Relaxed structures: PtNiCuAl3

The amount of Pb in PtNiCuAl3 was varied, by putting it in place of one Pt atom in cells of 42 and 24 atoms. In each cell the atoms and the lattice relaxed.

Pb substituting for Pt in PtNiCuAl3 (R3m), 14.3% Pb, relaxed in r2SCAN:
{"group": "R3", "cell": {"a": 10.765, "c": 20.225}, "sites": [["Al", "3a", 0, 0, 0.2211], ["Al", "3a", 0, 0, 0.4956], ["Al", "3a", 0, 0, 0.7335], ["Al", "9b", 0.0471, 0.8077, 0.9023], ["Al", "9b", 0.0489, 0.81, 0.1504], ["Al", "9b", 0.0551, 0.7882, 0.4017], ["Al", "9b", 0.1401, 0.4244, 0.2359], ["Al", "9b", 0.1416, 0.4285, 0.7306], ["Al", "9b", 0.1421, 0.4318, 0.4848], ["Cu", "3a", 0, 0, 0.8593], ["Cu", "9b", 0.0488, 0.8092, 0.5238], ["Cu", "9b", 0.1424, 0.4272, 0.8565], ["Ni", "3a", 0, 0, 0.976], ["Ni", "9b", 0.0462, 0.8083, 0.641], ["Ni", "9b", 0.1335, 0.4176, 0.9743], ["Pb", "3a", 0, 0, 0.3539], ["Pt", "9b", 0.0457, 0.8111, 0.026], ["Pt", "9b", 0.1435, 0.4342, 0.3595]]}

Pb substituting for Pt in PtNiCuAl3 (R3m), 14.3% Pb, relaxed in PBEsol:
{"group": "R3", "cell": {"a": 10.733, "c": 20.217}, "sites": [["Al", "3a", 0, 0, 0.0664], ["Al", "3a", 0, 0, 0.3045], ["Al", "3a", 0, 0, 0.7932], ["Al", "9b", 0.047, 0.8076, 0.4745], ["Al", "9b", 0.0491, 0.81, 0.7217], ["Al", "9b", 0.0553, 0.7891, 0.9728], ["Al", "9b", 0.1403, 0.4245, 0.8081], ["Al", "9b", 0.142, 0.4319, 0.0561], ["Al", "9b", 0.1421, 0.4287, 0.3016], ["Cu", "3a", 0, 0, 0.4306], ["Cu", "9b", 0.0491, 0.8093, 0.0951], ["Cu", "9b", 0.1425, 0.4271, 0.4277], ["Ni", "3a", 0, 0, 0.5474], ["Ni", "9b", 0.0457, 0.8078, 0.2124], ["Ni", "9b", 0.1335, 0.4177, 0.5456], ["Pb", "3a", 0, 0, 0.9253], ["Pt", "9b", 0.0461, 0.8111, 0.5976], ["Pt", "9b", 0.1432, 0.4343, 0.931]]}

Pb substituting for Pt in PtNiCuAl3 (R3m), 25% Pb, relaxed in r2SCAN:
{"group": "R3m", "cell": {"a": 8.187, "c": 20.307}, "sites": [["Al", "3a", 0, 0, 0.358], ["Al", "3a", 0, 0, 0.6342], ["Al", "3a", 0, 0, 0.8734], ["Al", "9b", 0.0117, 0.5059, 0.6283], ["Al", "9b", 0.0316, 0.5158, 0.8791], ["Al", "9b", 0.1676, 0.3352, 0.7135], ["Cu", "3a", 0, 0, 0.003], ["Cu", "9b", 0.1683, 0.3366, 0.3326], ["Ni", "3a", 0, 0, 0.1209], ["Ni", "9b", 0.1766, 0.3532, 0.4494], ["Pb", "3a", 0, 0, 0.4906], ["Pt", "9b", 0.0024, 0.5012, 0.5038]]}

Pb substituting for Pt in PtNiCuAl3 (R3m), 25% Pb, relaxed in PBEsol:
{"group": "R3m", "cell": {"a": 8.166, "c": 20.282}, "sites": [["Al", "3a", 0, 0, 0.1334], ["Al", "3a", 0, 0, 0.3728], ["Al", "3a", 0, 0, 0.8575], ["Al", "9b", 0.0125, 0.5063, 0.1283], ["Al", "9b", 0.0301, 0.5151, 0.3788], ["Al", "9b", 0.1675, 0.3351, 0.2142], ["Cu", "3a", 0, 0, 0.5033], ["Cu", "9b", 0.1685, 0.337, 0.8325], ["Ni", "3a", 0, 0, 0.6214], ["Ni", "9b", 0.177, 0.3541, 0.9494], ["Pb", "3a", 0, 0, 0.9897], ["Pt", "9b", 0.0025, 0.5012, 0.0041]]}
